Crystal record: Mo3WRu10Cu2 (Imm2)

Mo3WRu10Cu2 was modelled from W2Ru5Ir (Amm2) by replacing Ir by Cu, then replacing 75% of the W by Mo in an ordered pattern.

r2SCAN: meta-GGA DFT (our DFT code), gave the structure
HSE06: hybrid DFT (our DFT code), relaxed for itself
PBEsol: plane-wave DFT (our DFT code), relaxed for itself

Computing times, on virtual CPUs of a shared AMD EPYC server
Method | k-points | One run
r2SCAN (our DFT code) | 7×7×7 | 1.7 min on 4 CPUs
r2SCAN (VASP) | 7×7×7 | not given
PBEsol (our DFT code) | 7×7×7 | 4.4 min on 1 CPU
HSE06 (our DFT code) | 7×7×7 | 87 s on 16 CPUs
One run is the wall time to compute the 16-atom cell from scratch, at fixed geometry with those k-points, plus any analysis of its bands, orbitals and charges, which differs between methods.

HSE06 tends to make a metal's bands too wide and its moments too large, so a GGA is often nearer to measurement. The density of states is a broadened average over interpolated bands, and can be 20% or more from the value at the Fermi level itself.

The crystal is orthorhombic (Imm2). Its primitive cell in POSCAR format:
Mo3WRu10Cu2
1.0
0 -5.4596 0
4.3141 -2.7298 4.6752
-4.3141 -2.7298 4.6752
Ru Mo W Cu
10 3 1 2
Direct
0.4997 0.5006 0.5001
0.4997 0.0001 0.0006
0.5103 0.2499 0.2502
0.5103 0.7502 0.7499
0.9897 0.2499 0.2502
0.9897 0.7502 0.7499
0.3314 0.6671 0.1671
0.3308 0.1678 0.6678
0.8344 0.6671 0.1671
0.8337 0.1678 0.6678
0.9996 0.0001 0.0007
0.9996 0.5007 0.5001
0.3298 0.9202 0.4202
0.3294 0.4206 0.9206
0.8314 0.4186 0.9186
0.8313 0.9187 0.4187

At 0 K, PBEsol finds no imaginary vibration at the zone centre.

Property | r2SCAN | HSE06 | PBEsol
Formation energy (eV/atom) | 0.013 | 0.015 | 0.011
Volume per atom (Å³) | 13.76 | 13.55 | 13.58
Bulk modulus (GPa) | n/a | n/a | 311
Density of states within 0.4 eV of E_F (states/eV per atom) | 0.74 | 0.55 | 0.78
Shear modulus (GPa) | n/a | n/a | 152

It has no band gap in r2SCAN, and the states at the Fermi level are mainly Ru d. It has none in HSE06 either.